Relaxed structures: IrO2

One point defect at a time was put into IrO2: Ir interstitial; H interstitial; N interstitial. The perfect cell has 30 atoms. Its lattice was held, and the atoms relaxed.

IrO2 (I41/amd), relaxed in r2SCAN:
{"group": "I4_1/amd", "origin": 2, "cell": {"a": 3.886, "c": 9.577}, "sites": [["Ir", "4a", 0, 0.25, 0.875], ["O", "8e", 0, 0.25, 0.0869]]}

A neutral Ir interstitial in IrO2 (I41/amd), 30-atom cell, relaxed in r2SCAN:
31
Lattice="1.9431 -5.8294 4.7886 5.8294 1.9431 -4.7886 5.8294 1.9431 4.7886" pbc="T T T"
Ir 5.811 0.024 -2.435
O 1.938 -0.409 -0.377
O 5.866 0.121 -0.424
Ir 7.789 -0.032 -0.09
Ir 3.936 0.008 -0.044
O 3.887 -1.981 0.272
O 7.838 -1.953 0.305
O 7.967 1.883 0.348
O 7.779 0.004 1.912
O 4.002 -3.93 2.032
O 7.764 -3.86 2.017
O 3.933 -0.026 1.984
O 11.498 -0.027 2.018
Ir 3.926 -1.975 2.336
Ir 7.778 -1.829 2.383
Ir 7.778 1.88 2.366
O 1.95 -1.959 2.677
O 5.856 -2.001 2.73
O 9.698 -2.042 2.746
O 5.822 1.928 2.739
O 9.715 1.936 2.731
O 3.894 -1.914 4.318
O 11.645 -1.837 4.355
Ir 5.772 -2.085 4.775
Ir 9.764 -2.088 4.78
Ir 13.563 -1.901 4.761
Ir 7.766 -0.581 4.756
O 5.538 -3.958 5.15
O 5.829 -0.012 5.084
O 7.755 -2.448 5.274
Ir 5.801 -3.912 7.153

A neutral Ir interstitial in IrO2 (I41/amd), 30-atom cell, relaxed in PBEsol:
31
Lattice="1.9372 -5.8117 4.7988 5.8117 1.9372 -4.7988 5.8117 1.9372 4.7988" pbc="T T T"
Ir 5.795 0.02 -2.445
O 1.93 -0.418 -0.385
O 5.849 0.126 -0.438
Ir 7.766 -0.032 -0.084
Ir 3.927 0.006 -0.045
O 3.877 -1.967 0.284
O 7.828 -1.947 0.326
O 7.952 1.877 0.364
O 7.753 0.004 1.915
O 3.993 -3.917 2.021
O 7.738 -3.848 2.008
O 3.929 -0.026 1.975
O 11.453 -0.024 2
Ir 3.909 -1.969 2.335
Ir 7.753 -1.829 2.396
Ir 7.755 1.876 2.375
O 1.944 -1.952 2.699
O 5.837 -2.007 2.742
O 9.685 1.93 2.748
O 9.667 -2.047 2.763
O 5.805 1.929 2.755
O 3.883 -1.909 4.313
O 11.609 -1.812 4.349
Ir 5.754 -2.086 4.773
Ir 9.734 -2.085 4.784
Ir 13.518 -1.895 4.772
Ir 7.739 -0.582 4.768
O 5.804 -0.002 5.105
O 5.521 -3.951 5.171
O 7.731 -2.438 5.296
Ir 5.785 -3.896 7.164

A neutral H interstitial in IrO2 (I41/amd), 30-atom cell, relaxed in r2SCAN:
31
Lattice="1.9431 -5.8294 4.7886 5.8294 1.9431 -4.7886 5.8294 1.9431 4.7886" pbc="T T T"
O 5.833 1.942 -2.818
Ir 5.845 0.015 -2.433
O 1.954 0.001 -0.392
O 5.84 0.033 -0.395
Ir 3.906 -0.004 -0.018
Ir 7.776 0.012 -0.031
O 3.895 -1.943 0.345
O 7.754 -1.924 0.336
O 7.827 1.947 0.337
O 3.873 -3.884 2.021
O 3.914 0.003 2.002
O 7.723 0.003 2.003
O 11.684 -0.002 2.014
Ir 3.898 -1.929 2.373
Ir 7.746 -1.936 2.367
Ir 7.867 1.928 2.366
O 1.955 -1.954 2.721
O 5.821 -1.952 2.737
O 9.67 -1.977 2.754
O 9.758 1.918 2.752
O 7.76 -1.964 4.41
O 3.887 -1.932 4.403
O 11.651 -1.932 4.396
Ir 1.942 -5.791 4.758
Ir 5.822 -1.939 4.766
Ir 9.702 -1.945 4.775
O 5.773 -3.885 5.124
O 5.842 0.006 5.111
Ir 5.735 -3.896 7.15
H 7.773 -2.611 7.266
O 7.775 -3.583 7.409

A neutral H interstitial in IrO2 (I41/amd), 30-atom cell, relaxed in PBEsol:
31
Lattice="1.9372 -5.8117 4.7988 5.8117 1.9372 -4.7988 5.8117 1.9372 4.7988" pbc="T T T"
O 5.809 1.936 -2.836
Ir 5.825 0.016 -2.438
O 1.947 0 -0.406
O 5.822 0.035 -0.409
Ir 3.892 -0.005 -0.02
Ir 7.752 0.012 -0.031
O 7.73 -1.918 0.348
O 3.881 -1.938 0.36
O 7.803 1.941 0.351
O 3.825 -3.876 2.015
O 3.911 0.004 1.992
O 7.694 0.001 1.993
O 11.689 -0.003 2.006
Ir 3.885 -1.922 2.379
Ir 7.725 -1.933 2.371
Ir 7.838 1.919 2.371
O 1.949 -1.941 2.742
O 5.802 -1.952 2.755
O 9.643 -1.962 2.772
O 9.728 1.9 2.767
O 7.737 -1.962 4.403
O 3.876 -1.925 4.402
O 11.615 -1.926 4.393
Ir 1.935 -5.773 4.765
Ir 5.809 -1.934 4.776
Ir 9.67 -1.938 4.786
O 5.756 -3.874 5.148
O 5.826 0.007 5.133
Ir 5.722 -3.885 7.167
H 7.75 -2.585 7.284
O 7.752 -3.575 7.446

A neutral N interstitial in IrO2 (I41/amd), 30-atom cell, relaxed in r2SCAN:
31
Lattice="1.9431 -5.8294 4.7886 5.8294 1.9431 -4.7886 5.8294 1.9431 4.7886" pbc="T T T"
Ir 5.757 0.002 -2.441
O 5.779 0.053 -0.432
O 1.878 -0.324 -0.281
Ir 7.733 -0.016 -0.092
Ir 3.838 0.055 -0.046
Ir 11.556 3.848 -0.027
O 7.759 -1.989 0.281
O 3.922 -1.877 0.266
O 7.699 1.908 0.433
N 3.806 -3.551 1.941
O 7.775 -0.153 1.884
O 7.579 -3.913 2.007
O 11.65 0.038 1.974
O 3.868 0.159 1.97
Ir 7.732 -2.004 2.323
Ir 3.838 -1.772 2.273
Ir 7.7 1.647 2.473
O 9.658 -2.024 2.731
O 5.789 -1.83 2.69
O 1.863 -1.724 2.677
O 5.764 1.84 2.752
O 9.646 1.783 2.751
O 3.823 -4.289 2.961
O 3.823 -1.835 4.317
O 7.706 -1.964 4.375
O 11.58 -1.929 4.378
Ir 5.764 -1.915 4.72
Ir 9.642 -1.963 4.819
O 5.701 -3.843 5.1
O 5.716 -0.009 5.116
Ir 5.744 -3.813 7.141

A neutral N interstitial in IrO2 (I41/amd), 30-atom cell, relaxed in PBEsol:
31
Lattice="1.9372 -5.8117 4.7988 5.8117 1.9372 -4.7988 5.8117 1.9372 4.7988" pbc="T T T"
Ir 5.74 0.002 -2.447
O 7.67 0.23 -2.104
O 5.761 0.054 -0.446
O 1.872 -0.341 -0.297
Ir 7.707 -0.015 -0.093
Ir 3.824 0.054 -0.049
Ir 11.526 3.837 -0.029
O 7.743 -1.98 0.292
O 3.913 -1.872 0.283
O 7.678 1.904 0.447
N 3.792 -3.539 1.941
O 7.748 -0.153 1.876
O 7.556 -3.9 1.997
O 11.624 0.038 1.964
O 3.85 0.16 1.958
Ir 7.709 -1.998 2.329
Ir 3.825 -1.759 2.281
Ir 7.678 1.642 2.475
O 5.769 -1.826 2.708
O 9.627 -2.014 2.752
O 5.745 1.822 2.769
O 9.62 1.765 2.767
O 3.811 -4.279 2.966
O 3.811 -1.819 4.317
O 7.682 -1.963 4.373
O 11.546 -1.914 4.377
Ir 5.747 -1.91 4.73
Ir 9.613 -1.955 4.831
O 5.677 -3.832 5.122
O 5.697 -0.01 5.139
Ir 5.726 -3.8 7.157
